Relaxed structures: Ta2VO6

In Ta2VO6, every Ta atom was replaced by Ru or W. Each began in the structure of Ta2VO6, and the atoms and the lattice relaxed within its symmetry.

Ta2VO6 (P42/mnm), spin-polarized, not the ground state, relaxed in r2SCAN:
{"group": "P4_2/mnm", "cell": {"a": 4.773, "c": 9.105}, "sites": [["O", "4f", 0.1886, 0.8114, 0.5], ["O", "8j", 0.2042, 0.7958, 0.1748], ["Ta", "4e", 0, 0, 0.3303], ["V", "2a", 0, 0, 0]]}

Ta2VO6 (P42/mnm), spin-polarized, not the ground state, relaxed in HISS:
{"group": "P4_2/mnm", "cell": {"a": 4.754, "c": 9.175}, "sites": [["O", "4f", 0.1845, 0.8155, 0.5], ["O", "8j", 0.2054, 0.7946, 0.1791], ["Ta", "4e", 0, 0, 0.3311], ["V", "2a", 0, 0, 0]]}

Ru2VO6 (P42/mnm), relaxed in PBEsol:
{"group": "P4_2/mnm", "cell": {"a": 4.626, "c": 8.422}, "sites": [["O", "4f", 0.2119, 0.7881, 0.5], ["O", "8j", 0.2059, 0.7941, 0.1599], ["Ru", "4e", 0, 0, 0.3297], ["V", "2a", 0, 0, 0]]}

Ru2VO6 (P42/mnm), relaxed in HSE06:
{"group": "P4_2/mnm", "cell": {"a": 4.521, "c": 8.788}, "sites": [["O", "4f", 0.2091, 0.7909, 0.5], ["O", "8j", 0.2006, 0.7994, 0.1585], ["Ru", "4e", 0, 0, 0.3308], ["V", "2a", 0, 0, 0]]}

Ru2VO6 (P42/mnm), relaxed in HISS:
{"group": "P4_2/mnm", "cell": {"a": 4.472, "c": 8.902}, "sites": [["O", "4f", 0.2089, 0.7911, 0.5], ["O", "8j", 0.1982, 0.8018, 0.1586], ["Ru", "4e", 0, 0, 0.3324], ["V", "2a", 0, 0, 0]]}

W2VO6 (P42/mnm), spin-polarized, unstable to distortion according to a learned potential, relaxed in PBEsol (doubtful):
{"group": "P4_2/mnm", "cell": {"a": 4.779, "c": 8.331}, "sites": [["O", "4f", 0.2221, 0.7779, 0.5], ["O", "8j", 0.2088, 0.7912, 0.168], ["V", "2a", 0, 0, 0], ["W", "4e", 0, 0, 0.3452]]}

W2VO6 (P42/mnm), spin-polarized, unstable to distortion according to a learned potential, relaxed in HSE06:
{"group": "P4_2/mnm", "cell": {"a": 4.757, "c": 8.531}, "sites": [["O", "4f", 0.2208, 0.7792, 0.5], ["O", "8j", 0.2118, 0.7882, 0.1721], ["V", "2a", 0, 0, 0], ["W", "4e", 0, 0, 0.3509]]}

W2VO6 (P42/mnm), spin-polarized, unstable to distortion according to a learned potential, relaxed in HISS:
{"group": "P4_2/mnm", "cell": {"a": 4.743, "c": 8.505}, "sites": [["O", "4f", 0.2209, 0.7791, 0.5], ["O", "8j", 0.2112, 0.7888, 0.1723], ["V", "2a", 0, 0, 0], ["W", "4e", 0, 0, 0.3517]]}

Ru2VO6 (P42/mnm), held on the lattice of Ta2VO6, relaxed in r2SCAN:
{"group": "P4_2/mnm", "cell": {"a": 4.773, "c": 9.106}, "sites": [["O", "4f", 0.2, 0.8, 0.5], ["O", "8j", 0.1945, 0.8055, 0.1571], ["Ru", "4e", 0, 0, 0.3332], ["V", "2a", 0, 0, 0]]}

Ru2VO6 (P42/mnm), held on the lattice of Ta2VO6, relaxed in PBEsol:
{"group": "P4_2/mnm", "cell": {"a": 4.761, "c": 8.969}, "sites": [["O", "4f", 0.2009, 0.7991, 0.5], ["O", "8j", 0.1987, 0.8013, 0.1586], ["Ru", "4e", 0, 0, 0.3307], ["V", "2a", 0, 0, 0]]}

Ru2VO6 (P42/mnm), held on the lattice of Ta2VO6, relaxed in HSE06:
{"group": "P4_2/mnm", "cell": {"a": 4.776, "c": 9.136}, "sites": [["O", "4f", 0.1965, 0.8035, 0.5], ["O", "8j", 0.1938, 0.8062, 0.1564], ["Ru", "4e", 0, 0, 0.3334], ["V", "2a", 0, 0, 0]]}

Ru2VO6 (P42/mnm), held on the lattice of Ta2VO6, relaxed in HISS:
{"group": "P4_2/mnm", "cell": {"a": 4.754, "c": 9.176}, "sites": [["O", "4f", 0.203, 0.797, 0.5], ["O", "8j", 0.1952, 0.8048, 0.1565], ["Ru", "4e", 0, 0, 0.3342], ["V", "2a", 0, 0, 0]]}
